Relaxed structures: Hf2ZrTiO8

One point defect at a time was put into Hf2ZrTiO8: O vacancy (4-fold site); Ti-on-Hf antisite; Zr-on-Hf antisite. The perfect cell has 24 atoms. Its lattice was held, and the atoms relaxed.

A neutral O vacancy (4-fold site) in Hf2ZrTiO8 (I-42m), 24-atom cell, relaxed in PBEsol (VASP):
23
Lattice="3.5325 0 5.1686 -3.5325 0 5.1686 0 -7.065 0" pbc="T T T"
O 0.153 -5.299 1.59
O -0.219 -1.766 1.599
Ti 1.726 -5.299 2.586
Zr 1.726 -1.766 2.596
O -1.71 -3.344 3.545
O -1.71 -0.188 3.545
O 1.816 -6.868 3.562
O 1.816 -3.729 3.562
O -0.219 -5.299 4.134
O 0.42 -1.766 4.378
Hf -0.044 -7.035 5.151
Hf -0.044 -3.562 5.151
Hf 3.507 -3.501 5.182
Hf 3.507 -0.031 5.182
O -1.763 -3.207 6.14
O -1.763 -0.325 6.14
O 1.718 -6.87 6.163
O 1.718 -3.728 6.163
O -0.225 -5.299 6.751
Ti 1.614 -1.766 7.715
Zr 1.735 -5.299 7.763
O -0.149 -1.766 9.252
O 0.324 -5.299 9.414

A neutral Ti-on-Hf antisite in Hf2ZrTiO8 (I-42m), 24-atom cell, relaxed in PBEsol (VASP):
24
Lattice="3.5325 0 5.1686 -3.5325 0 5.1686 0 -7.065 0" pbc="T T T"
Hf 0 -3.533 0.043
O 0.179 -5.089 1.659
O -0.179 -1.976 1.659
Zr -1.75 -5.328 2.585
Zr 1.75 -1.737 2.585
O 1.544 -6.862 3.448
O -1.544 -0.203 3.448
O 1.944 -3.699 3.597
O -1.944 -3.366 3.597
O -0.3 -5.24 4.217
O 0.3 -1.825 4.217
Hf 0 0 5.128
Hf 0 -3.533 5.186
O 1.898 -6.767 6.022
O -1.898 -0.298 6.022
O 1.7 -3.789 6.18
O -1.7 -3.276 6.18
O -0.172 -5.477 6.796
O 0.172 -1.588 6.796
Ti -1.761 -5.253 7.747
Ti 1.761 -1.812 7.747
O 0.275 -5.445 9.431
O -0.275 -1.62 9.431
Ti 0 0 10.324

A neutral Zr-on-Hf antisite in Hf2ZrTiO8 (I-42m), 24-atom cell, relaxed in PBEsol (VASP):
24
Lattice="3.5325 0 5.1686 -3.5325 0 5.1686 0 -7.065 0" pbc="T T T"
Hf 0 -3.533 0.007
Zr 0 0 0
O 0.189 -5.285 1.611
O -0.189 -1.78 1.611
Zr -1.765 -5.294 2.584
Zr 1.765 -1.771 2.584
O 1.752 -6.877 3.557
O 1.757 -3.723 3.561
O -1.757 -3.342 3.561
O -1.752 -0.188 3.557
O -0.284 -5.298 4.2
O 0.284 -1.767 4.2
Hf 0 -3.533 5.168
Hf 0 0 5.161
O 1.755 -6.788 6.148
O 1.766 -3.813 6.138
O -1.766 -3.252 6.138
O -1.755 -0.277 6.148
O -0.19 -5.289 6.777
O 0.19 -1.776 6.777
Ti -1.763 -5.296 7.753
Ti 1.763 -1.769 7.753
O 0.274 -5.287 9.356
O -0.274 -1.778 9.356
